Relaxed structures: Ti2MoNi9

In Ti2MoNi9, one Ni atom in 36 (site 3 of 4) was replaced by Fe or Ag. All runs used one cell of 48 atoms, in which the atoms and the lattice relaxed.

Ti2MoNi9 (P4/mmm), relaxed in r2SCAN+rVV10:
{"group": "P4/mmm", "cell": {"a": 3.567, "c": 10.753}, "sites": [["Mo", "1a", 0, 0, 0], ["Ni", "1c", 0.5, 0.5, 0], ["Ni", "2e", 0, 0.5, 0.5], ["Ni", "2h", 0.5, 0.5, 0.3334], ["Ni", "4i", 0, 0.5, 0.1678], ["Ti", "2g", 0, 0, 0.3355]]}

Fe substituting for Ni (site 3 of 4) in Ti2MoNi9 (P4/mmm), 1 in 36, relaxed in r2SCAN:
{"group": "I4mm", "cell": {"a": 7.132, "c": 21.686}, "sites": [["Fe", "2a", 0, 0, 0.4166], ["Mo", "8c", 0.2495, 0.2495, 0.7502], ["Ni", "2a", 0, 0, 0.0834], ["Ni", "2a", 0, 0, 0.2486], ["Ni", "2a", 0, 0, 0.5846], ["Ni", "2a", 0, 0, 0.7502], ["Ni", "2a", 0, 0, 0.9169], ["Ni", "4b", 0, 0.5, 0.0841], ["Ni", "4b", 0, 0.5, 0.2494], ["Ni", "4b", 0, 0.5, 0.4165], ["Ni", "8d", 0, 0.2489, 0.3323], ["Ni", "8d", 0, 0.2497, 0.8338], ["Ni", "8d", 0, 0.2497, 0.1663], ["Ni", "8d", 0, 0.2499, 0], ["Ni", "8d", 0, 0.25, 0.6664], ["Ni", "8d", 0, 0.2503, 0.5012], ["Ti", "8c", 0.2438, 0.2438, 0.4179], ["Ti", "8c", 0.2498, 0.2498, 0.0818]]}

Fe substituting for Ni (site 3 of 4) in Ti2MoNi9 (P4/mmm), 1 in 36, relaxed in PBEsol:
{"group": "I4mm", "cell": {"a": 7.109, "c": 21.593}, "sites": [["Fe", "2a", 0, 0, 0.4167], ["Mo", "8c", 0.2495, 0.2495, 0.7502], ["Ni", "2a", 0, 0, 0.0833], ["Ni", "2a", 0, 0, 0.2488], ["Ni", "2a", 0, 0, 0.5844], ["Ni", "2a", 0, 0, 0.7502], ["Ni", "2a", 0, 0, 0.9169], ["Ni", "4b", 0, 0.5, 0.084], ["Ni", "4b", 0, 0.5, 0.2494], ["Ni", "4b", 0, 0.5, 0.4166], ["Ni", "8d", 0, 0.2489, 0.3324], ["Ni", "8d", 0, 0.2498, 0.1663], ["Ni", "8d", 0, 0.2498, 0.8337], ["Ni", "8d", 0, 0.2499, 0], ["Ni", "8d", 0, 0.25, 0.6664], ["Ni", "8d", 0, 0.2502, 0.5012], ["Ti", "8c", 0.2437, 0.2437, 0.4179], ["Ti", "8c", 0.2497, 0.2497, 0.0818]]}

Fe substituting for Ni (site 3 of 4) in Ti2MoNi9 (P4/mmm), 1 in 36, relaxed in r2SCAN+rVV10:
{"group": "I4mm", "cell": {"a": 7.111, "c": 21.617}, "sites": [["Fe", "2a", 0, 0, 0.4166], ["Mo", "8c", 0.2495, 0.2495, 0.7502], ["Ni", "2a", 0, 0, 0.0834], ["Ni", "2a", 0, 0, 0.2486], ["Ni", "2a", 0, 0, 0.5845], ["Ni", "2a", 0, 0, 0.7502], ["Ni", "2a", 0, 0, 0.9169], ["Ni", "4b", 0, 0.5, 0.084], ["Ni", "4b", 0, 0.5, 0.2494], ["Ni", "4b", 0, 0.5, 0.4165], ["Ni", "8d", 0, 0.2489, 0.3324], ["Ni", "8d", 0, 0.2497, 0.8338], ["Ni", "8d", 0, 0.2498, 0.1662], ["Ni", "8d", 0, 0.2499, 0], ["Ni", "8d", 0, 0.25, 0.6664], ["Ni", "8d", 0, 0.2503, 0.5012], ["Ti", "8c", 0.2439, 0.2439, 0.4179], ["Ti", "8c", 0.2498, 0.2498, 0.0818]]}

Ag substituting for Ni (site 3 of 4) in Ti2MoNi9 (P4/mmm), 1 in 36, spin-polarized, relaxed in r2SCAN:
{"group": "I4mm", "cell": {"a": 7.217, "c": 21.53}, "sites": [["Ag", "2a", 0, 0, 0.4166], ["Mo", "8c", 0.2496, 0.2496, 0.2495], ["Ni", "2a", 0, 0, 0.0832], ["Ni", "2a", 0, 0, 0.2504], ["Ni", "2a", 0, 0, 0.5826], ["Ni", "2a", 0, 0, 0.749], ["Ni", "2a", 0, 0, 0.918], ["Ni", "4b", 0, 0.5, 0.0837], ["Ni", "4b", 0, 0.5, 0.2486], ["Ni", "4b", 0, 0.5, 0.4175], ["Ni", "8d", 0, 0.2488, 0.834], ["Ni", "8d", 0, 0.2494, 0.1654], ["Ni", "8d", 0, 0.2498, 0.001], ["Ni", "8d", 0, 0.2499, 0.6656], ["Ni", "8d", 0, 0.2557, 0.5014], ["Ni", "8d", 0, 0.2588, 0.3326], ["Ti", "8c", 0.2406, 0.2406, 0.9173], ["Ti", "8c", 0.2493, 0.2493, 0.5833]]}

Ag substituting for Ni (site 3 of 4) in Ti2MoNi9 (P4/mmm), 1 in 36, spin-polarized, relaxed in PBEsol:
{"group": "I4mm", "cell": {"a": 7.179, "c": 21.466}, "sites": [["Ag", "2a", 0, 0, 0.4161], ["Mo", "8c", 0.2497, 0.2497, 0.2495], ["Ni", "2a", 0, 0, 0.0837], ["Ni", "2a", 0, 0, 0.2498], ["Ni", "2a", 0, 0, 0.5829], ["Ni", "2a", 0, 0, 0.7495], ["Ni", "2a", 0, 0, 0.9172], ["Ni", "4b", 0, 0.5, 0.0841], ["Ni", "4b", 0, 0.5, 0.249], ["Ni", "4b", 0, 0.5, 0.417], ["Ni", "8d", 0, 0.2494, 0.166], ["Ni", "8d", 0, 0.2498, 0.001], ["Ni", "8d", 0, 0.2498, 0.666], ["Ni", "8d", 0, 0.2499, 0.8334], ["Ni", "8d", 0, 0.2556, 0.5013], ["Ni", "8d", 0, 0.2589, 0.3322], ["Ti", "8c", 0.2406, 0.2406, 0.9177], ["Ti", "8c", 0.2493, 0.2493, 0.583]]}

Ag substituting for Ni (site 3 of 4) in Ti2MoNi9 (P4/mmm), 1 in 36, spin-polarized, relaxed in r2SCAN+rVV10:
{"group": "I4mm", "cell": {"a": 7.195, "c": 21.458}, "sites": [["Ag", "2a", 0, 0, 0.4166], ["Mo", "8c", 0.2496, 0.2496, 0.2495], ["Ni", "2a", 0, 0, 0.0832], ["Ni", "2a", 0, 0, 0.2504], ["Ni", "2a", 0, 0, 0.5826], ["Ni", "2a", 0, 0, 0.7491], ["Ni", "2a", 0, 0, 0.9179], ["Ni", "4b", 0, 0.5, 0.0837], ["Ni", "4b", 0, 0.5, 0.2487], ["Ni", "4b", 0, 0.5, 0.4174], ["Ni", "8d", 0, 0.2489, 0.8339], ["Ni", "8d", 0, 0.2494, 0.1655], ["Ni", "8d", 0, 0.2498, 0.001], ["Ni", "8d", 0, 0.2499, 0.6656], ["Ni", "8d", 0, 0.2557, 0.5014], ["Ni", "8d", 0, 0.2586, 0.3327], ["Ti", "8c", 0.2407, 0.2407, 0.9173], ["Ti", "8c", 0.2494, 0.2494, 0.5833]]}
